Relaxed structures: Bi4Sb2Se3Te6

One point defect at a time was put into Bi4Sb2Se3Te6: Bi vacancy (site 1 of 4); Bi vacancy (site 2 of 4); Sb-on-Bi antisite (site 2 of 4). The perfect cell has 45 atoms. Its lattice was held, and the atoms relaxed.

Bi4Sb2Se3Te6 (P3m1), relaxed in r2SCAN+D3(BJ):
{"group": "P3m1", "cell": {"a": 4.268, "c": 30.591}, "sites": [["Bi", "1a", 0, 0, 0.3946], ["Bi", "1b", "1/3", "2/3", 0.9341], ["Bi", "1c", "2/3", "1/3", 0.0559], ["Bi", "1c", "2/3", "1/3", 0.2729], ["Sb", "1a", 0, 0, 0.608], ["Sb", "1b", "1/3", "2/3", 0.7378], ["Se", "1a", 0, 0, 0.7839], ["Se", "1a", 0, 0, 0.9954], ["Se", "1b", "1/3", "2/3", 0.3341], ["Te", "1a", 0, 0, 0.2152], ["Te", "1b", "1/3", "2/3", 0.1138], ["Te", "1b", "1/3", "2/3", 0.5521], ["Te", "1c", "2/3", "1/3", 0.4526], ["Te", "1c", "2/3", "1/3", 0.6732], ["Te", "1c", "2/3", "1/3", 0.8765]]}

Bi4Sb2Se3Te6 (P3m1), relaxed in rVV10:
{"group": "P3m1", "cell": {"a": 4.367, "c": 30.273}, "sites": [["Bi", "1a", 0, 0, 0.6043], ["Bi", "1b", "1/3", "2/3", 0.067], ["Bi", "1c", "2/3", "1/3", 0.7288], ["Bi", "1c", "2/3", "1/3", 0.9424], ["Sb", "1a", 0, 0, 0.3941], ["Sb", "1b", "1/3", "2/3", 0.2601], ["Se", "1a", 0, 0, 0.0042], ["Se", "1a", 0, 0, 0.2127], ["Se", "1b", "1/3", "2/3", 0.6662], ["Te", "1a", 0, 0, 0.7879], ["Te", "1b", "1/3", "2/3", 0.4514], ["Te", "1b", "1/3", "2/3", 0.8831], ["Te", "1c", "2/3", "1/3", 0.126], ["Te", "1c", "2/3", "1/3", 0.3268], ["Te", "1c", "2/3", "1/3", 0.545]]}

A neutral Bi vacancy (site 1 of 4) in Bi4Sb2Se3Te6 (P3m1), 45-atom cell, spin-polarized, relaxed in r2SCAN+D3(BJ):
{"group": "P31m", "cell": {"a": 7.392, "c": 30.591}, "sites": [["Bi", "2b", "1/3", "2/3", 0.5996], ["Bi", "3c", 0, 0.3335, 0.0648], ["Bi", "3c", 0, 0.6648, 0.7192], ["Bi", "3c", 0, 0.6666, 0.9416], ["Sb", "1a", 0, 0, 0.4], ["Sb", "2b", "1/3", "2/3", 0.4005], ["Sb", "3c", 0, 0.3326, 0.2685], ["Se", "1a", 0, 0, 0.0031], ["Se", "1a", 0, 0, 0.2217], ["Se", "2b", "1/3", "2/3", 0.0033], ["Se", "2b", "1/3", "2/3", 0.2219], ["Se", "3c", 0, 0.343, 0.6606], ["Te", "1a", 0, 0, 0.7794], ["Te", "2b", "1/3", "2/3", 0.7776], ["Te", "3c", 0, 0.3327, 0.8835], ["Te", "3c", 0, 0.3389, 0.4563], ["Te", "3c", 0, 0.6665, 0.1228], ["Te", "3c", 0, 0.6683, 0.3332], ["Te", "3c", 0, 0.6906, 0.5449]]}

A neutral Bi vacancy (site 1 of 4) in Bi4Sb2Se3Te6 (P3m1), 45-atom cell, spin-polarized, relaxed in rVV10:
{"group": "P31m", "cell": {"a": 7.563, "c": 30.273}, "sites": [["Bi", "2b", "1/3", "2/3", 0.5999], ["Bi", "3c", 0, 0.3335, 0.0668], ["Bi", "3c", 0, 0.6652, 0.722], ["Bi", "3c", 0, 0.6664, 0.9406], ["Sb", "1a", 0, 0, 0.4006], ["Sb", "2b", "1/3", "2/3", 0.401], ["Sb", "3c", 0, 0.3324, 0.2642], ["Se", "1a", 0, 0, 0.0039], ["Se", "1a", 0, 0, 0.2157], ["Se", "2b", "1/3", "2/3", 0.0039], ["Se", "2b", "1/3", "2/3", 0.2158], ["Se", "3c", 0, 0.3424, 0.6616], ["Te", "1a", 0, 0, 0.7839], ["Te", "2b", "1/3", "2/3", 0.7819], ["Te", "3c", 0, 0.3327, 0.881], ["Te", "3c", 0, 0.3422, 0.4583], ["Te", "3c", 0, 0.6669, 0.1264], ["Te", "3c", 0, 0.6696, 0.3311], ["Te", "3c", 0, 0.6903, 0.5436]]}

A neutral Bi vacancy (site 2 of 4) in Bi4Sb2Se3Te6 (P3m1), 45-atom cell, spin-polarized, relaxed in r2SCAN+D3(BJ):
{"group": "P31m", "cell": {"a": 7.392, "c": 30.591}, "sites": [["Bi", "2b", "1/3", "2/3", 0.0699], ["Bi", "3c", 0, 0.3334, 0.7301], ["Bi", "3c", 0, 0.3361, 0.9496], ["Bi", "3c", 0, 0.6666, 0.6071], ["Sb", "1a", 0, 0, 0.2577], ["Sb", "2b", "1/3", "2/3", 0.2558], ["Sb", "3c", 0, 0.6675, 0.3874], ["Se", "1a", 0, 0, 0.6679], ["Se", "2b", "1/3", "2/3", 0.6677], ["Se", "3c", 0, 0.6577, 0.0075], ["Se", "3c", 0, 0.6578, 0.2097], ["Te", "1a", 0, 0, 0.4434], ["Te", "1a", 0, 0, 0.8894], ["Te", "2b", "1/3", "2/3", 0.4435], ["Te", "2b", "1/3", "2/3", 0.8908], ["Te", "3c", 0, 0.3053, 0.1231], ["Te", "3c", 0, 0.3299, 0.3219], ["Te", "3c", 0, 0.3335, 0.5488], ["Te", "3c", 0, 0.6674, 0.7879]]}

A neutral Bi vacancy (site 2 of 4) in Bi4Sb2Se3Te6 (P3m1), 45-atom cell, spin-polarized, relaxed in rVV10:
{"group": "P31m", "cell": {"a": 7.563, "c": 30.273}, "sites": [["Bi", "2b", "1/3", "2/3", 0.071], ["Bi", "3c", 0, 0.3336, 0.731], ["Bi", "3c", 0, 0.3355, 0.9483], ["Bi", "3c", 0, 0.6667, 0.605], ["Sb", "1a", 0, 0, 0.2563], ["Sb", "2b", "1/3", "2/3", 0.2546], ["Sb", "3c", 0, 0.6679, 0.3907], ["Se", "1a", 0, 0, 0.6669], ["Se", "2b", "1/3", "2/3", 0.6668], ["Se", "3c", 0, 0.6537, 0.2066], ["Se", "3c", 0, 0.6583, 0.0078], ["Te", "1a", 0, 0, 0.4481], ["Te", "1a", 0, 0, 0.8862], ["Te", "2b", "1/3", "2/3", 0.4482], ["Te", "2b", "1/3", "2/3", 0.888], ["Te", "3c", 0, 0.3034, 0.1252], ["Te", "3c", 0, 0.3284, 0.3228], ["Te", "3c", 0, 0.3333, 0.5451], ["Te", "3c", 0, 0.6674, 0.7904]]}

A neutral Sb-on-Bi antisite (site 2 of 4) in Bi4Sb2Se3Te6 (P3m1), 45-atom cell, relaxed in r2SCAN+D3(BJ):
{"group": "P31m", "cell": {"a": 7.392, "c": 30.591}, "sites": [["Bi", "2b", "1/3", "2/3", 0.0647], ["Bi", "3c", 0, 0.3334, 0.7273], ["Bi", "3c", 0, 0.3336, 0.9448], ["Bi", "3c", 0, 0.6667, 0.6055], ["Sb", "1a", 0, 0, 0.0678], ["Sb", "1a", 0, 0, 0.262], ["Sb", "2b", "1/3", "2/3", 0.2618], ["Sb", "3c", 0, 0.6666, 0.3918], ["Se", "1a", 0, 0, 0.6659], ["Se", "2b", "1/3", "2/3", 0.666], ["Se", "3c", 0, 0.6644, 0.2157], ["Se", "3c", 0, 0.6649, 0.0053], ["Te", "1a", 0, 0, 0.4476], ["Te", "1a", 0, 0, 0.8867], ["Te", "2b", "1/3", "2/3", 0.4477], ["Te", "2b", "1/3", "2/3", 0.887], ["Te", "3c", 0, 0.3245, 0.1225], ["Te", "3c", 0, 0.3323, 0.3265], ["Te", "3c", 0, 0.3333, 0.5475], ["Te", "3c", 0, 0.6666, 0.785]]}

A neutral Sb-on-Bi antisite (site 2 of 4) in Bi4Sb2Se3Te6 (P3m1), 45-atom cell, relaxed in rVV10:
{"group": "P31m", "cell": {"a": 7.563, "c": 30.273}, "sites": [["Bi", "2b", "1/3", "2/3", 0.066], ["Bi", "3c", 0, 0.3334, 0.7291], ["Bi", "3c", 0, 0.3339, 0.943], ["Bi", "3c", 0, 0.6667, 0.6045], ["Sb", "1a", 0, 0, 0.0688], ["Sb", "1a", 0, 0, 0.2598], ["Sb", "2b", "1/3", "2/3", 0.2596], ["Sb", "3c", 0, 0.6666, 0.3939], ["Se", "1a", 0, 0, 0.6663], ["Se", "2b", "1/3", "2/3", 0.6663], ["Se", "3c", 0, 0.6643, 0.2121], ["Se", "3c", 0, 0.6658, 0.0048], ["Te", "1a", 0, 0, 0.451], ["Te", "1a", 0, 0, 0.8836], ["Te", "2b", "1/3", "2/3", 0.4511], ["Te", "2b", "1/3", "2/3", 0.8837], ["Te", "3c", 0, 0.3258, 0.1251], ["Te", "3c", 0, 0.3321, 0.3264], ["Te", "3c", 0, 0.3333, 0.5451], ["Te", "3c", 0, 0.6667, 0.7882]]}
